Relaxed structures: MgLa2Cu3Al4

Biaxial strain was applied to MgLa2Cu3Al4 in the (100) plane. Positive strain is tensile. The atoms and the rest of the lattice relaxed, so that the only stress is the imposed one.

MgLa2Cu3Al4 (P-4m2), relaxed in HSE06:
{"group": "P-4m2", "cell": {"a": 4.313, "c": 10.818}, "sites": [["Al", "1c", 0.5, 0.5, 0.5], ["Al", "1d", 0, 0, 0.5], ["Al", "2g", 0, 0.5, 0.8469], ["Cu", "1b", 0.5, 0.5, 0], ["Cu", "2g", 0, 0.5, 0.6201], ["La", "2g", 0, 0.5, 0.2626], ["Mg", "1a", 0, 0, 0]]}

MgLa2Cu3Al4 (P-4m2), -1.2% biaxial strain in the (100) plane, relaxed in r2SCAN:
{"group": "Pmm2", "cell": {"a": 4.256, "b": 4.35, "c": 10.582}, "sites": [["Al", "1a", 0, 0, 0.5001], ["Al", "1b", 0, 0.5, 0.8512], ["Al", "1c", 0.5, 0, 0.1502], ["Al", "1d", 0.5, 0.5, 0.4995], ["Cu", "1b", 0, 0.5, 0.6209], ["Cu", "1c", 0.5, 0, 0.3796], ["Cu", "1d", 0.5, 0.5, 0.0015], ["La", "1b", 0, 0.5, 0.2589], ["La", "1c", 0.5, 0, 0.7398], ["Mg", "1a", 0, 0, 0.9984]]}

MgLa2Cu3Al4 (P-4m2), -1.2% biaxial strain in the (100) plane, relaxed in PBEsol:
{"group": "Pmm2", "cell": {"a": 4.203, "b": 4.308, "c": 10.588}, "sites": [["Al", "1a", 0, 0, 0.5005], ["Al", "1b", 0, 0.5, 0.8491], ["Al", "1c", 0.5, 0, 0.1524], ["Al", "1d", 0.5, 0.5, 0.4991], ["Cu", "1b", 0, 0.5, 0.6211], ["Cu", "1c", 0.5, 0, 0.3794], ["Cu", "1d", 0.5, 0.5, 0.002], ["La", "1b", 0, 0.5, 0.2614], ["La", "1c", 0.5, 0, 0.737], ["Mg", "1a", 0, 0, 0.998]]}

MgLa2Cu3Al4 (P-4m2), -1.2% biaxial strain in the (100) plane, relaxed in HSE06:
{"group": "Pmm2", "cell": {"a": 4.256, "b": 4.365, "c": 10.717}, "sites": [["Al", "1a", 0, 0, 0.5005], ["Al", "1b", 0, 0.5, 0.8482], ["Al", "1c", 0.5, 0, 0.1533], ["Al", "1d", 0.5, 0.5, 0.4991], ["Cu", "1b", 0, 0.5, 0.6199], ["Cu", "1c", 0.5, 0, 0.3805], ["Cu", "1d", 0.5, 0.5, 0.0018], ["La", "1b", 0, 0.5, 0.2608], ["La", "1c", 0.5, 0, 0.7381], ["Mg", "1a", 0, 0, 0.9979]]}

MgLa2Cu3Al4 (P-4m2), -2.4% biaxial strain in the (100) plane, relaxed in r2SCAN:
{"group": "Pmm2", "cell": {"a": 4.204, "b": 4.387, "c": 10.453}, "sites": [["Al", "1a", 0, 0, 0.5004], ["Al", "1b", 0, 0.5, 0.8517], ["Al", "1c", 0.5, 0, 0.1509], ["Al", "1d", 0.5, 0.5, 0.499], ["Cu", "1b", 0, 0.5, 0.6204], ["Cu", "1c", 0.5, 0, 0.3805], ["Cu", "1d", 0.5, 0.5, 0.0028], ["La", "1b", 0, 0.5, 0.2575], ["La", "1c", 0.5, 0, 0.7399], ["Mg", "1a", 0, 0, 0.997]]}

MgLa2Cu3Al4 (P-4m2), -2.4% biaxial strain in the (100) plane, relaxed in PBEsol:
{"group": "Pmm2", "cell": {"a": 4.152, "b": 4.349, "c": 10.459}, "sites": [["Al", "1a", 0, 0, 0.5009], ["Al", "1b", 0, 0.5, 0.8501], ["Al", "1c", 0.5, 0, 0.1526], ["Al", "1d", 0.5, 0.5, 0.4983], ["Cu", "1b", 0, 0.5, 0.6209], ["Cu", "1c", 0.5, 0, 0.3801], ["Cu", "1d", 0.5, 0.5, 0.0036], ["La", "1b", 0, 0.5, 0.2595], ["La", "1c", 0.5, 0, 0.7376], ["Mg", "1a", 0, 0, 0.9964]]}

MgLa2Cu3Al4 (P-4m2), -2.4% biaxial strain in the (100) plane, relaxed in HSE06:
{"group": "Pmm2", "cell": {"a": 4.204, "b": 4.399, "c": 10.587}, "sites": [["Al", "1a", 0, 0, 0.5007], ["Al", "1b", 0, 0.5, 0.8492], ["Al", "1c", 0.5, 0, 0.1534], ["Al", "1d", 0.5, 0.5, 0.4984], ["Cu", "1b", 0, 0.5, 0.6197], ["Cu", "1c", 0.5, 0, 0.381], ["Cu", "1d", 0.5, 0.5, 0.003], ["La", "1b", 0, 0.5, 0.2591], ["La", "1c", 0.5, 0, 0.7388], ["Mg", "1a", 0, 0, 0.9966]]}

MgLa2Cu3Al4 (P-4m2), -3.6% biaxial strain in the (100) plane, relaxed in r2SCAN:
{"group": "Pmm2", "cell": {"a": 4.152, "b": 4.425, "c": 10.325}, "sites": [["Al", "1a", 0, 0, 0.5007], ["Al", "1b", 0, 0.5, 0.8523], ["Al", "1c", 0.5, 0, 0.1515], ["Al", "1d", 0.5, 0.5, 0.4983], ["Cu", "1b", 0, 0.5, 0.62], ["Cu", "1c", 0.5, 0, 0.3813], ["Cu", "1d", 0.5, 0.5, 0.0042], ["La", "1b", 0, 0.5, 0.2563], ["La", "1c", 0.5, 0, 0.74], ["Mg", "1a", 0, 0, 0.9954]]}

MgLa2Cu3Al4 (P-4m2), -3.6% biaxial strain in the (100) plane, relaxed in PBEsol:
{"group": "Pmm2", "cell": {"a": 4.101, "b": 4.387, "c": 10.331}, "sites": [["Al", "1a", 0, 0, 0.5015], ["Al", "1b", 0, 0.5, 0.8512], ["Al", "1c", 0.5, 0, 0.1527], ["Al", "1d", 0.5, 0.5, 0.4974], ["Cu", "1b", 0, 0.5, 0.6207], ["Cu", "1c", 0.5, 0, 0.3807], ["Cu", "1d", 0.5, 0.5, 0.0052], ["La", "1b", 0, 0.5, 0.2578], ["La", "1c", 0.5, 0, 0.7381], ["Mg", "1a", 0, 0, 0.9948]]}

MgLa2Cu3Al4 (P-4m2), -3.6% biaxial strain in the (100) plane, relaxed in HSE06:
{"group": "Pmm2", "cell": {"a": 4.153, "b": 4.433, "c": 10.457}, "sites": [["Al", "1a", 0, 0, 0.5011], ["Al", "1b", 0, 0.5, 0.8502], ["Al", "1c", 0.5, 0, 0.1536], ["Al", "1d", 0.5, 0.5, 0.4976], ["Cu", "1b", 0, 0.5, 0.6195], ["Cu", "1c", 0.5, 0, 0.3816], ["Cu", "1d", 0.5, 0.5, 0.0044], ["La", "1b", 0, 0.5, 0.2574], ["La", "1c", 0.5, 0, 0.7393], ["Mg", "1a", 0, 0, 0.9953]]}

MgLa2Cu3Al4 (P-4m2), -3.6% biaxial strain in the (100) plane, other dimensions held, relaxed in r2SCAN:
{"group": "Pmm2", "cell": {"a": 4.152, "b": 4.307, "c": 10.325}, "sites": [["Al", "1a", 0, 0, 0.5006], ["Al", "1b", 0, 0.5, 0.8522], ["Al", "1c", 0.5, 0, 0.1498], ["Al", "1d", 0.5, 0.5, 0.4989], ["Cu", "1b", 0, 0.5, 0.6212], ["Cu", "1c", 0.5, 0, 0.3795], ["Cu", "1d", 0.5, 0.5, 0.0025], ["La", "1b", 0, 0.5, 0.257], ["La", "1c", 0.5, 0, 0.7409], ["Mg", "1a", 0, 0, 0.9973]]}

MgLa2Cu3Al4 (P-4m2), -3.6% biaxial strain in the (100) plane, other dimensions held, relaxed in PBEsol:
{"group": "Pmm2", "cell": {"a": 4.101, "b": 4.254, "c": 10.331}, "sites": [["Al", "1a", 0, 0, 0.501], ["Al", "1b", 0, 0.5, 0.8506], ["Al", "1c", 0.5, 0, 0.1513], ["Al", "1d", 0.5, 0.5, 0.4985], ["Cu", "1b", 0, 0.5, 0.6218], ["Cu", "1c", 0.5, 0, 0.3789], ["Cu", "1d", 0.5, 0.5, 0.003], ["La", "1b", 0, 0.5, 0.2592], ["La", "1c", 0.5, 0, 0.7386], ["Mg", "1a", 0, 0, 0.997]]}

MgLa2Cu3Al4 (P-4m2), -3.6% biaxial strain in the (100) plane, other dimensions held, relaxed in HSE06:
{"group": "Pmm2", "cell": {"a": 4.153, "b": 4.308, "c": 10.457}, "sites": [["Al", "1a", 0, 0, 0.5009], ["Al", "1b", 0, 0.5, 0.8495], ["Al", "1c", 0.5, 0, 0.1524], ["Al", "1d", 0.5, 0.5, 0.4985], ["Cu", "1b", 0, 0.5, 0.6205], ["Cu", "1c", 0.5, 0, 0.3801], ["Cu", "1d", 0.5, 0.5, 0.0026], ["La", "1b", 0, 0.5, 0.2588], ["La", "1c", 0.5, 0, 0.7396], ["Mg", "1a", 0, 0, 0.9971]]}
